Relaxed structures: Si2N2O

The amount of P in Si2N2O was varied, by putting it in place of one O atom in cells of 30 and 20 atoms. In each cell the atoms and the lattice relaxed.

P substituting for O in Si2N2O (Cmc21), 16.7% P, spin-polarized, relaxed in PBEsol (VASP):
30
Lattice="4.8518 2.7355 -4.5769 4.8518 2.7355 4.5769 4.878 -5.5172 0" pbc="T T T"
Si 3.779 1.89 -2.974
Si 11.04 -1.956 -2.738
N 7.868 -2.137 -2.554
N 5.427 2.013 -2.491
N 2.999 0.604 -2.131
N 5.418 -0.77 -2.004
N 7.847 0.593 -2.037
N 10.295 -0.774 -1.673
Si 3.737 -0.884 -1.614
Si 6.182 0.737 -1.596
Si 11.05 0.794 -1.55
Si 8.577 -0.904 -1.549
P 5.819 -3.561 0
O 8.133 -1.194 0
O 3.47 -1.059 0
O 5.974 1.039 0
O 10.921 1.308 0
O 8.465 4.382 0
Si 8.577 -0.904 1.549
Si 3.737 -0.884 1.614
Si 6.182 0.737 1.596
Si 11.05 0.794 1.55
N 10.295 -0.774 1.673
N 5.418 -0.77 2.004
N 7.847 0.593 2.037
N 2.999 0.604 2.131
N 5.427 2.013 2.491
N 7.868 -2.137 2.554
Si 11.04 -1.956 2.738
Si 3.779 1.89 2.974

P substituting for O in Si2N2O (Cmc21), 25% P, spin-polarized, relaxed in PBEsol (VASP):
20
Lattice="0.0256 -5.4994 0 -4.8612 2.7724 4.6385 -4.8356 -2.7271 -4.6385" pbc="T T T"
Si -5.9 -3.6 -3.023
Si -3.538 -1.934 -2.774
N -6.688 -2.12 -2.553
N -4.257 -3.494 -2.531
N -6.683 -4.882 -2.175
N -4.256 -6.252 -1.705
Si -5.979 -6.353 -1.572
Si -3.476 -4.702 -1.557
O -3.569 -4.21 0
P -8.763 -3.557 0
O -6.442 -1.038 0
O -1.269 -1.037 0
Si -6.005 -0.854 1.572
Si -3.502 0.797 1.557
N -4.281 -0.753 1.705
N -6.709 0.618 2.175
N -4.257 -3.494 2.531
N -6.688 -2.12 2.553
Si -3.538 -1.934 2.774
Si -5.9 -3.6 3.023
